Relaxed structures: Ga3NPAs

One point defect at a time was put into Ga3NPAs: P vacancy (site 1 of 2); H interstitial. The perfect cell has 48 atoms. Its lattice was held, and the atoms relaxed.

Ga3NPAs (P3m1), relaxed in r2SCAN+D3(BJ)-ATM:
{"group": "P3m1", "cell": {"a": 3.688, "c": 18.042}, "sites": [["As", "1a", 0, 0, 0.3975], ["As", "1c", "2/3", "1/3", 0.8554], ["Ga", "1a", 0, 0, 0.1667], ["Ga", "1a", 0, 0, 0.5329], ["Ga", "1a", 0, 0, 0.8], ["Ga", "1c", "2/3", "1/3", 0.3436], ["Ga", "1c", "2/3", "1/3", 0.6651], ["Ga", "1c", "2/3", "1/3", 0.9895], ["N", "1a", 0, 0, 0.6916], ["N", "1c", "2/3", "1/3", 0.5589], ["P", "1a", 0, 0, 0.0366], ["P", "1c", "2/3", "1/3", 0.2141]]}

A neutral P vacancy (site 1 of 2) in Ga3NPAs (P3m1), 48-atom cell, spin-polarized, relaxed in r2SCAN:
{"group": "P3m1", "cell": {"a": 7.404, "c": 18.103}, "sites": [["As", "1a", 0, 0, 0.3976], ["As", "1b", "1/3", "2/3", 0.8568], ["As", "3d", 0.3313, 0.1657, 0.858], ["As", "3d", 0.5008, 0.0017, 0.396], ["Ga", "1a", 0, 0, 0.1544], ["Ga", "1a", 0, 0, 0.5337], ["Ga", "1a", 0, 0, 0.7992], ["Ga", "1b", "1/3", "2/3", 0.3433], ["Ga", "1b", "1/3", "2/3", 0.6653], ["Ga", "1b", "1/3", "2/3", 0.9913], ["Ga", "3d", 0.0001, 0.5, 0.1667], ["Ga", "3d", 0.3126, 0.1563, 0.9938], ["Ga", "3d", 0.3307, 0.1653, 0.341], ["Ga", "3d", 0.3344, 0.1672, 0.6656], ["Ga", "3d", 0.5001, 0.0002, 0.8015], ["Ga", "3d", 0.5004, 0.0009, 0.5323], ["N", "1a", 0, 0, 0.6913], ["N", "1b", "1/3", "2/3", 0.5587], ["N", "3d", 0.0004, 0.5002, 0.6932], ["N", "3d", 0.3342, 0.1671, 0.5592], ["P", "1b", "1/3", "2/3", 0.2143], ["P", "3d", 0.3277, 0.1638, 0.2109], ["P", "3d", 0.5006, 0.0012, 0.037]]}

A neutral P vacancy (site 1 of 2) in Ga3NPAs (P3m1), 48-atom cell, spin-polarized, relaxed in PBEsol (doubtful):
{"group": "P3m1", "cell": {"a": 7.377, "c": 18.142}, "sites": [["As", "1a", 0, 0, 0.3984], ["As", "1b", "1/3", "2/3", 0.8583], ["As", "3d", 0.3299, 0.1649, 0.8608], ["As", "3d", 0.5019, 0.0038, 0.3952], ["Ga", "1a", 0, 0, 0.1418], ["Ga", "1a", 0, 0, 0.535], ["Ga", "1a", 0, 0, 0.7989], ["Ga", "1b", "1/3", "2/3", 0.3423], ["Ga", "1b", "1/3", "2/3", 0.6657], ["Ga", "1b", "1/3", "2/3", 0.9928], ["Ga", "3d", 0.3031, 0.1515, 0.998], ["Ga", "3d", 0.3277, 0.1638, 0.3379], ["Ga", "3d", 0.3351, 0.1676, 0.6661], ["Ga", "3d", 0.5003, 0.0006, 0.1666], ["Ga", "3d", 0.5006, 0.0012, 0.5324], ["Ga", "3d", 0.5007, 0.0015, 0.8021], ["N", "1a", 0, 0, 0.6914], ["N", "1b", "1/3", "2/3", 0.5584], ["N", "3d", 0.0002, 0.5001, 0.694], ["N", "3d", 0.3344, 0.1672, 0.5592], ["P", "1b", "1/3", "2/3", 0.2142], ["P", "3d", 0.3205, 0.1603, 0.2083], ["P", "3d", 0.5012, 0.0024, 0.0374]]}

A neutral P vacancy (site 1 of 2) in Ga3NPAs (P3m1), 48-atom cell, spin-polarized, relaxed in r2SCAN+D3(BJ)-ATM:
{"group": "P3m1", "cell": {"a": 7.377, "c": 18.042}, "sites": [["As", "1a", 0, 0, 0.8571], ["As", "1c", "2/3", "1/3", 0.3978], ["As", "3d", 0.1677, 0.3354, 0.3958], ["As", "3d", 0.5012, 0.0023, 0.8586], ["Ga", "1a", 0, 0, 0.3432], ["Ga", "1a", 0, 0, 0.6655], ["Ga", "1a", 0, 0, 0.9914], ["Ga", "1c", "2/3", "1/3", 0.1519], ["Ga", "1c", "2/3", "1/3", 0.5339], ["Ga", "1c", "2/3", "1/3", 0.7993], ["Ga", "3d", 0.0014, 0.5007, 0.6657], ["Ga", "3d", 0.1666, 0.3333, 0.1667], ["Ga", "3d", 0.1669, 0.3338, 0.8018], ["Ga", "3d", 0.1672, 0.3344, 0.5322], ["Ga", "3d", 0.5017, 0.0033, 0.3405], ["Ga", "3d", 0.5113, 0.0227, 0.9945], ["N", "1a", 0, 0, 0.5586], ["N", "1c", "2/3", "1/3", 0.6912], ["N", "3d", 0.001, 0.5005, 0.5591], ["N", "3d", 0.1666, 0.3332, 0.6933], ["P", "1a", 0, 0, 0.2143], ["P", "3d", 0.1673, 0.3347, 0.0371], ["P", "3d", 0.5035, 0.007, 0.2104]]}

A neutral H interstitial in Ga3NPAs (P3m1), 48-atom cell, spin-polarized, relaxed in r2SCAN:
49
Lattice="3.7021 -6.4121 0 -7.4041 0 0 0 0 -18.1026" pbc="T T T"
Ga -1.847 -5.341 -17.92
Ga 1.86 -5.336 -17.912
Ga -3.694 -2.133 -17.93
Ga 0.011 -2.133 -17.912
As -1.856 -5.346 -15.493
As 1.87 -5.319 -15.481
As -3.667 -2.117 -15.51
As 0.03 -2.133 -15.481
Ga 0.011 -6.394 -14.518
Ga -5.503 -3.177 -14.492
Ga -1.829 -3.205 -14.518
Ga 0 0 -14.475
N 0.014 -6.406 -12.562
N -1.839 -3.197 -12.562
N -3.7 -6.411 -12.495
N -5.487 -3.168 -12.525
Ga -1.817 -5.324 -12.076
Ga 1.862 -5.319 -12.078
Ga -3.655 -2.11 -12.1
Ga 0.027 -2.14 -12.078
N -3.317 -1.915 -10.168
N -1.792 -5.309 -10.14
N 1.737 -5.319 -10.142
N -0.035 -2.249 -10.142
Ga -3.58 -6.342 -9.663
Ga 0.072 -6.333 -9.669
Ga -1.747 -3.183 -9.669
H -4.05 -2.338 -9.589
Ga 1.227 -3.566 -9.494
As -0.018 -6.403 -7.212
As -1.852 -3.226 -7.212
As 1.844 -3.21 -7.192
As -0.004 -0.002 -7.204
Ga -1.863 -5.35 -6.213
Ga 1.843 -5.362 -6.223
Ga -3.675 -2.122 -6.246
Ga -0.02 -2.136 -6.223
P -1.85 -5.343 -3.874
P 1.852 -5.347 -3.881
P -3.709 -2.141 -3.895
P -0.003 -2.134 -3.881
Ga -3.7 -6.411 -3.017
Ga -1.854 -3.204 -3.024
Ga 1.846 -3.209 -3.027
Ga -3.701 -0.003 -3.024
P -3.698 -6.41 -0.667
P 0.008 -6.405 -0.67
P -5.547 -3.202 -0.674
P -1.841 -3.202 -0.67

A neutral H interstitial in Ga3NPAs (P3m1), 48-atom cell, spin-polarized, relaxed in PBEsol:
49
Lattice="3.6885 -6.3887 0 -7.377 0 0 0 0 -18.1419" pbc="T T T"
Ga -1.838 -5.32 -17.962
Ga 1.854 -5.315 -17.955
Ga -3.679 -2.124 -17.973
Ga 0.013 -2.125 -17.955
As -3.651 -2.108 -15.552
As -1.852 -5.328 -15.536
As 1.862 -5.299 -15.525
As 0.031 -2.126 -15.525
Ga 0.012 -6.368 -14.534
Ga -5.482 -3.165 -14.51
Ga -1.821 -3.194 -14.534
Ga -0.001 0 -14.489
N 0.011 -6.383 -12.583
N -5.475 -3.161 -12.551
N -1.834 -3.187 -12.583
N -3.684 -6.386 -12.516
Ga -1.816 -5.308 -12.101
Ga 1.85 -5.295 -12.103
Ga -3.647 -2.106 -12.116
Ga 0.028 -2.139 -12.103
N -1.789 -5.292 -10.161
N 1.746 -5.311 -10.162
N -0.038 -2.221 -10.162
N -3.316 -1.915 -10.184
Ga -3.6 -6.337 -9.696
Ga 0.057 -6.308 -9.695
Ga -1.746 -3.186 -9.695
H -4.06 -2.344 -9.6
Ga 1.218 -3.556 -9.497
As -0.019 -6.36 -7.237
As -5.519 -3.186 -7.205
As -1.829 -3.225 -7.237
As -0.01 -0.006 -7.23
Ga -3.633 -2.098 -6.263
Ga -1.866 -5.336 -6.217
Ga 1.839 -5.333 -6.23
Ga -0.011 -2.129 -6.23
P -1.841 -5.322 -3.883
P 1.85 -5.326 -3.892
P -3.69 -2.13 -3.911
P 0.001 -2.123 -3.892
Ga -3.684 -6.386 -3.021
Ga -1.844 -3.189 -3.032
Ga 1.844 -3.194 -3.037
Ga -3.684 -0.002 -3.032
P -3.683 -6.386 -0.674
P 0.01 -6.38 -0.68
P -5.524 -3.189 -0.685
P -1.832 -3.19 -0.68

A neutral H interstitial in Ga3NPAs (P3m1), 48-atom cell, spin-polarized, relaxed in r2SCAN+D3(BJ)-ATM:
49
Lattice="3.6884 -6.3886 0 -7.3769 0 0 0 0 -18.0425" pbc="T T T"
Ga -1.84 -5.321 -17.861
Ga 1.853 -5.316 -17.853
Ga -3.68 -2.124 -17.871
Ga 0.011 -2.125 -17.853
As -3.654 -2.11 -15.46
As -1.848 -5.326 -15.444
As 1.862 -5.3 -15.431
As 0.029 -2.126 -15.431
Ga 0.011 -6.371 -14.468
Ga -1.824 -3.194 -14.468
Ga -5.484 -3.166 -14.443
Ga -7.376 0 -14.428
N -3.686 -6.387 -12.452
N 0.012 -6.383 -12.515
N -5.47 -3.158 -12.479
N -1.833 -3.186 -12.515
Ga -3.647 -2.105 -12.056
Ga -1.812 -5.305 -12.037
Ga 1.855 -5.301 -12.04
Ga 0.025 -2.131 -12.04
N -1.79 -5.292 -10.104
N 1.742 -5.305 -10.107
N -0.035 -2.227 -10.107
N -3.312 -1.912 -10.128
Ga -3.582 -6.327 -9.635
Ga 0.067 -6.309 -9.637
Ga -1.742 -3.176 -9.637
Ga 1.23 -3.549 -9.464
H -4.041 -2.333 -9.543
As -0.017 -6.376 -7.19
As -5.531 -3.193 -7.171
As -1.842 -3.216 -7.19
As -0.005 -0.003 -7.186
Ga -1.858 -5.332 -6.192
Ga 1.838 -5.338 -6.203
Ga -3.655 -2.11 -6.224
Ga -0.016 -2.128 -6.203
P -1.843 -5.323 -3.863
P 1.847 -5.326 -3.87
P -3.693 -2.132 -3.883
P -0.001 -2.126 -3.87
Ga -3.687 -6.388 -3.007
Ga -1.845 -3.191 -3.014
Ga 1.841 -3.196 -3.017
Ga -3.686 -0.002 -3.014
P -3.684 -6.386 -0.666
P 0.009 -6.381 -0.67
P -5.525 -3.19 -0.673
P -1.833 -3.19 -0.67
